Relaxed structures: MgIrP

One point defect at a time was put into MgIrP: P vacancy (next to 6 Ir and 3 Mg); O interstitial. The perfect cell has 27 atoms. Its lattice was held, and the atoms relaxed.

MgIrP (P31m), relaxed in r2SCAN (VASP):
{"group": "P31m", "cell": {"a": 6.363, "c": 3.739}, "sites": [["Ir", "3c", 0, 0.2479, 0.4999], ["Mg", "3c", 0, 0.5843, 0.0001], ["P", "1a", 0, 0, 0], ["P", "2b", "1/3", "2/3", 0.5001]]}

MgIrP (started in P31m), relaxed in PBEsol (VASP):
{"group": "P-62m", "cell": {"a": 6.343, "c": 3.736}, "sites": [["Ir", "3g", 0, 0.2482, 0.5], ["Mg", "3f", 0, 0.5839, 0], ["P", "1a", 0, 0, 0], ["P", "2d", "1/3", "2/3", 0.5]]}

A neutral P vacancy (next to 6 Ir and 3 Mg) in MgIrP (P31m), 27-atom cell, relaxed in r2SCAN (VASP):
{"group": "R3m", "cell": {"a": 11.022, "c": 11.218}, "sites": [["Ir", "9b", 0.0845, 0.169, 0.501], ["Ir", "9b", 0.0849, 0.1698, 0.1887], ["Ir", "9b", 0.0864, 0.1729, 0.8085], ["Mg", "9b", 0.1917, 0.3834, 0.0028], ["Mg", "9b", 0.196, 0.3919, 0.3327], ["Mg", "9b", 0.2073, 0.1037, 0.9988], ["P", "3a", 0, 0, 0.3427], ["P", "3a", 0, 0, 0.6606], ["P", "18c", 0.0001, 0.3364, 0.4998]]}

A neutral P vacancy (next to 6 Ir and 3 Mg) in MgIrP (P31m), 27-atom cell, relaxed in PBEsol (VASP):
{"group": "R3m", "cell": {"a": 10.986, "c": 11.208}, "sites": [["Ir", "9b", 0.0847, 0.1695, 0.5015], ["Ir", "9b", 0.0848, 0.1695, 0.1887], ["Ir", "9b", 0.0864, 0.1728, 0.808], ["Mg", "9b", 0.1916, 0.3833, 0.0032], ["Mg", "9b", 0.1957, 0.3914, 0.3327], ["Mg", "9b", 0.2084, 0.1042, 0.9985], ["P", "3a", 0, 0, 0.3434], ["P", "3a", 0, 0, 0.6599], ["P", "18c", 0.0001, 0.3366, 0.4999]]}

A neutral O interstitial in MgIrP (P31m), 27-atom cell, relaxed in r2SCAN (VASP):
28
Lattice="6.3635 0 3.7393 -3.1817 5.5109 3.7393 -3.1817 -5.5109 3.7393" pbc="T T T"
Ir 0.775 -1.353 1.935
Ir -1.559 -0.005 1.935
P 0.237 0.411 3.376
Mg -1.182 -2.048 3.811
Mg 2.708 -0.129 3.793
Mg -1.466 2.281 3.793
Ir -2.366 -4.098 5.136
Ir 0.701 1.215 5.456
P 3.319 -1.843 5.621
P -3.256 1.953 5.621
P 0.085 -3.842 5.663
P -3.37 -1.847 5.663
O -0.891 -1.543 5.668
P 3.11 1.767 5.652
P -0.025 3.576 5.652
Ir 1.094 -1.549 5.864
Ir -1.888 0.173 5.864
Mg -1.377 -2.386 7.417
Mg 1.78 3.084 7.414
P 3.074 5.324 7.357
Mg 1.819 -3.354 7.531
Mg -3.814 -0.101 7.531
Mg 2.72 -0.033 7.527
Mg -1.388 2.339 7.527
P 0.127 0.219 7.561
Ir 0.709 -1.439 9.195
Ir -1.601 -0.105 9.195
Ir 0.808 1.4 9.514

A neutral O interstitial in MgIrP (P31m), 27-atom cell, relaxed in PBEsol (VASP):
28
Lattice="6.3428 0 3.736 -3.1714 5.493 3.736 -3.1714 -5.493 3.736" pbc="T T T"
Ir 0.778 -1.343 1.919
Ir -1.552 0.002 1.919
P 0.229 0.396 3.387
Mg -1.18 -2.044 3.784
Mg 2.703 -0.128 3.781
Mg -1.463 2.277 3.781
Ir -2.352 -4.074 5.146
Ir 0.702 1.217 5.456
P 3.304 -1.838 5.616
O -0.893 -1.546 5.649
P 3.1 1.758 5.635
P -3.244 1.943 5.616
P -0.028 3.563 5.635
P 0.078 -3.818 5.656
P -3.346 -1.842 5.656
Ir 1.083 -1.527 5.878
Ir -1.864 0.174 5.878
Mg -1.372 -2.376 7.423
Mg 1.769 3.064 7.407
P 3.062 5.303 7.36
Mg 1.82 -3.344 7.522
Mg -3.806 -0.096 7.522
Mg 2.713 -0.022 7.528
P 0.11 0.191 7.536
Mg -1.376 2.339 7.528
Ir 0.709 -1.438 9.199
Ir -1.6 -0.105 9.199
Ir 0.8 1.386 9.504
